Crystal record: Mg2Ti3NiC (Fd-3m)

The starting structure is that of Ti3NiAl2C (Fd-3m), with Al replaced by Mg.

Method
VASP relaxed the atoms and the lattice in PBE, with PBE PAW potentials (C, Mg, Ti_pv, Ni_pv), a 520 eV cutoff, Gaussian smearing of 0.1 eV and 4×4×4 k-points along the computed cell's own vectors. The spins are collinear and spin–orbit coupling is left out, so no moment has an orbital part. An atom's moment is the part within a sphere round it, so the atoms' moments needn't add up to the cell's.

Computing times, on virtual CPUs of a shared server
Method | k-points | Work | Runs | Total CPU time
PBE (VASP) | 4×4×4 | 1 cell of 28 atoms, relaxed | 5 | 3.2 h
A total includes any relaxation, mostly from another method's geometry, and further runs for band edges, spin states, other properties or references, whose cells and meshes can differ.

A machine-learned potential finds that the relaxed structure, once disturbed, distorts and gains about 8 meV per atom or more. The PBE formation energy is against the pure elements, each relaxed by the same method, and has no fitted corrections. In a test on known compounds, such values lay typically 0.05 eV per atom from measured enthalpies, and over 0.18 in one case of ten. It doesn't show whether the crystal is stable against other compounds.

Structure
The crystal is cubic (Fd-3m). Its 28-atom cell in POSCAR format:
Mg2Ti3NiC
1.0
0 5.8885 5.8885
5.8885 0 5.8885
5.8885 5.8885 0
C Mg Ti Ni
4 8 12 4
Direct
0.125 0.625 0.125
0.125 0.125 0.625
0.625 0.125 0.125
0.125 0.125 0.125
0.4152 0.7543 0.4152
0.8348 0.8348 0.4957
0.4957 0.8348 0.8348
0.8348 0.8348 0.8348
0.7543 0.4152 0.4152
0.4152 0.4152 0.4152
0.4152 0.4152 0.7543
0.8348 0.4957 0.8348
0.4322 0.4322 0.0678
0.1822 0.8178 0.8178
0.8178 0.1822 0.1822
0.1822 0.1822 0.8178
0.1822 0.8178 0.1822
0.8178 0.1822 0.8178
0.0678 0.4322 0.0678
0.0678 0.4322 0.4322
0.4322 0.0678 0.0678
0.4322 0.0678 0.4322
0.8178 0.8178 0.1822
0.0678 0.0678 0.4322
0.625 0.125 0.625
0.625 0.625 0.125
0.125 0.625 0.625
0.625 0.625 0.625

Spin moments in μB, in the same order of atoms:
PBE: 0.00 0.00 0.00 0.00 0.00 0.00 0.00 0.00 0.00 0.00 0.00 0.00 0.00 0.00 0.00 0.00 0.00 0.00 0.00 0.00 0.00 0.00 0.00 0.00 0.00 0.00 0.00 0.00

Results
Net spin moment of the 28-atom cell: PBE gives 0.00 μB
Formation energy: PBE gives −0.213 eV/atom
Volume: PBE gives 14.58 Å³ per atom

In PBE the state given has no atom with a moment of 0.1 μB or more, and no gap or one of under 0.1 eV. Its spins started with sizes of 1.5 μB on Ni. The crystal was first relaxed from a start with parallel spins, and two other patterns of signs were then tried at that geometry. Both ended with much the same moments as the first. An order that wasn't tried may lie lower. The relaxation kept the symmetry of the atoms and their starting spins. Any distortions of under 0.02 Å were then averaged out.